Relaxed structures: MnAu2

Hydrostatic pressure was applied to MnAu2. The atoms and the lattice relaxed at each pressure.

MnAu2 (I4/mmm), spin-polarized, relaxed in PBE (VASP):
{"group": "I4/mmm", "cell": {"a": 3.4, "c": 8.76}, "sites": [["Au", "4e", 0, 0, 0.3395], ["Mn", "2a", 0, 0, 0]]}

MnAu2 (I4/mmm), at 5 GPa, spin-polarized, relaxed in PBE (VASP):
{"group": "I4/mmm", "cell": {"a": 3.352, "c": 8.693}, "sites": [["Au", "4e", 0, 0, 0.3396], ["Mn", "2a", 0, 0, 0]]}

MnAu2 (I4/mmm), at 10 GPa, spin-polarized, relaxed in PBE (VASP):
{"group": "I4/mmm", "cell": {"a": 3.315, "c": 8.631}, "sites": [["Au", "4e", 0, 0, 0.3396], ["Mn", "2a", 0, 0, 0]]}

MnAu2 (I4/mmm), at 15 GPa, spin-polarized, relaxed in PBE (VASP):
{"group": "I4/mmm", "cell": {"a": 3.283, "c": 8.575}, "sites": [["Au", "4e", 0, 0, 0.3396], ["Mn", "2a", 0, 0, 0]]}
